Relaxed structures: Pt4PdNi5

Films of Pt4PdNi5 were cut with (110) or (101) faces. Each has the bulk's composition, and bare surfaces. Indices refer to the conventional cell of the ordered crystal (P4/mmm). On the tetragonal axes of the simpler crystal in which Pd and Pt aren't told apart, (110) is of the type {110} and (101) is of the type {501}. The in-plane lattice was held at the bulk's, and all atoms relaxed.

The (110) surface of Pt4PdNi5 (P4/mmm), 7.6 Å film, spin-polarized, relaxed in r2SCAN:
40
Lattice="17.7987 0 0 0 3.8323 0 0 0 18.6773" pbc="T T F"
Pd 8.899 0 6.432
Pt 1.764 0 6.486
Pt 5.341 0 6.499
Pt 12.458 0 6.499
Pt 16.035 0 6.486
Ni 0 1.916 6.517
Ni 3.561 1.916 6.532
Ni 7.089 1.916 6.549
Ni 10.709 1.916 6.549
Ni 14.238 1.916 6.532
Ni 3.55 0 8.345
Ni 7.129 0 8.341
Ni 10.67 0 8.341
Ni 14.248 0 8.345
Ni 0 0 8.354
Pt 1.766 1.916 8.383
Pt 5.336 1.916 8.376
Pd 8.899 1.916 8.395
Pt 12.462 1.916 8.376
Pt 16.033 1.916 8.383
Pt 1.766 0 10.294
Pt 5.336 0 10.301
Pd 8.899 0 10.282
Pt 12.462 0 10.301
Pt 16.033 0 10.294
Ni 0 1.916 10.323
Ni 3.55 1.916 10.333
Ni 7.129 1.916 10.337
Ni 10.67 1.916 10.337
Ni 14.248 1.916 10.333
Ni 3.561 0 12.145
Ni 7.089 0 12.128
Ni 10.709 0 12.128
Ni 14.238 0 12.145
Ni 0 0 12.161
Pt 1.764 1.916 12.191
Pt 5.341 1.916 12.178
Pd 8.899 1.916 12.246
Pt 12.458 1.916 12.178
Pt 16.035 1.916 12.191

The (110) surface of Pt4PdNi5 (P4/mmm), 7.6 Å film, spin-polarized, relaxed in PBEsol:
40
Lattice="17.8756 0 0 0 3.7848 0 0 0 18.6773" pbc="T T F"
Pt 1.789 0 6.525
Pt 5.368 0 6.532
Pd 8.938 0 6.471
Pt 12.508 0 6.532
Pt 16.086 0 6.525
Ni 0 1.892 6.594
Ni 3.58 1.892 6.608
Ni 7.129 1.892 6.624
Ni 10.747 1.892 6.624
Ni 14.295 1.892 6.608
Ni 0 0 8.377
Ni 3.577 0 8.383
Ni 7.172 0 8.368
Ni 10.704 0 8.368
Ni 14.298 0 8.383
Pt 1.786 1.892 8.4
Pt 5.378 1.892 8.408
Pd 8.938 1.892 8.391
Pt 12.498 1.892 8.408
Pt 16.09 1.892 8.4
Pt 1.786 0 10.277
Pt 5.378 0 10.269
Pd 8.938 0 10.286
Pt 12.498 0 10.269
Pt 16.09 0 10.277
Ni 0 1.892 10.3
Ni 3.577 1.892 10.294
Ni 7.172 1.892 10.31
Ni 10.704 1.892 10.31
Ni 14.298 1.892 10.294
Ni 0 0 12.084
Ni 3.58 0 12.07
Ni 7.129 0 12.054
Ni 10.747 0 12.054
Ni 14.295 0 12.07
Pt 5.368 1.892 12.145
Pt 12.508 1.892 12.145
Pt 1.789 1.892 12.152
Pd 8.938 1.892 12.206
Pt 16.086 1.892 12.152

The (101) surface of Pt4PdNi5 (P4/mmm), 10.6 Å film, spin-polarized, relaxed in r2SCAN:
40
Lattice="18.0038 0 0 0 2.7099 0 0 0 23.0595" pbc="T T F"
Ni 10.355 0 6.515
Pt 1.905 1.355 6.798
Pt 4.821 1.355 6.828
Ni 14.173 0 7.131
Pd 8.316 1.355 7.257
Ni 17.881 0 7.653
Pt 12.118 1.355 7.71
Ni 6.336 0 8.302
Ni 3.421 0 8.435
Pt 15.88 1.355 8.462
Ni 9.916 0 8.823
Ni 13.671 0 9.441
Pt 1.398 1.355 9.385
Pd 7.845 1.355 9.998
Pt 4.931 1.355 10.062
Ni 17.298 0 10.254
Pt 11.544 1.355 10.346
Ni 2.907 0 11.07
Pt 15.197 1.355 11.108
Ni 9.595 0 11.368
Ni 6.435 0 11.691
Ni 13.123 0 11.99
Pt 0.833 1.355 11.951
Pt 4.486 1.355 12.713
Ni 16.736 0 12.805
Pt 11.099 1.355 12.997
Pd 8.185 1.355 13.061
Ni 2.359 0 13.619
Pt 14.633 1.355 13.674
Ni 6.114 0 14.236
Ni 12.609 0 14.624
Pt 0.15 1.355 14.597
Ni 9.694 0 14.757
Ni 16.153 0 15.406
Pt 3.912 1.355 15.35
Pd 7.714 1.355 15.802
Ni 1.857 0 15.929
Pt 11.209 1.355 16.231
Pt 14.125 1.355 16.261
Ni 5.675 0 16.544

The (101) surface of Pt4PdNi5 (P4/mmm), 10.6 Å film, spin-polarized, relaxed in PBEsol:
40
Lattice="18.0749 0 0 0 2.6763 0 0 0 23.0595" pbc="T T F"
Ni 10.401 0 6.591
Pt 1.941 1.338 6.871
Pt 4.724 1.338 6.974
Ni 14.184 0 7.183
Pd 8.395 1.338 7.338
Ni 17.973 0 7.72
Pt 12.137 1.338 7.785
Ni 6.408 0 8.277
Pt 15.919 1.338 8.434
Ni 3.339 0 8.591
Ni 9.995 0 8.919
Pt 1.321 1.338 9.439
Ni 13.714 0 9.492
Pt 5.002 1.338 10.008
Pd 7.9 1.338 10.013
Ni 17.328 0 10.258
Pt 11.634 1.338 10.428
Ni 2.89 0 11.058
Pt 15.285 1.338 11.074
Ni 9.634 0 11.376
Ni 6.46 0 11.684
Ni 13.204 0 12.002
Pt 0.808 1.338 11.985
Pt 4.46 1.338 12.631
Ni 16.84 0 12.802
Pd 8.193 1.338 13.047
Pt 11.091 1.338 13.051
Ni 2.379 0 13.567
Pt 14.772 1.338 13.62
Ni 6.099 0 14.14
Ni 12.754 0 14.468
Pt 0.174 1.338 14.626
Ni 9.685 0 14.782
Ni 16.195 0 15.34
Pt 3.956 1.338 15.274
Pd 7.698 1.338 15.721
Ni 1.909 0 15.876
Pt 11.37 1.338 16.086
Pt 14.152 1.338 16.188
Ni 5.692 0 16.468
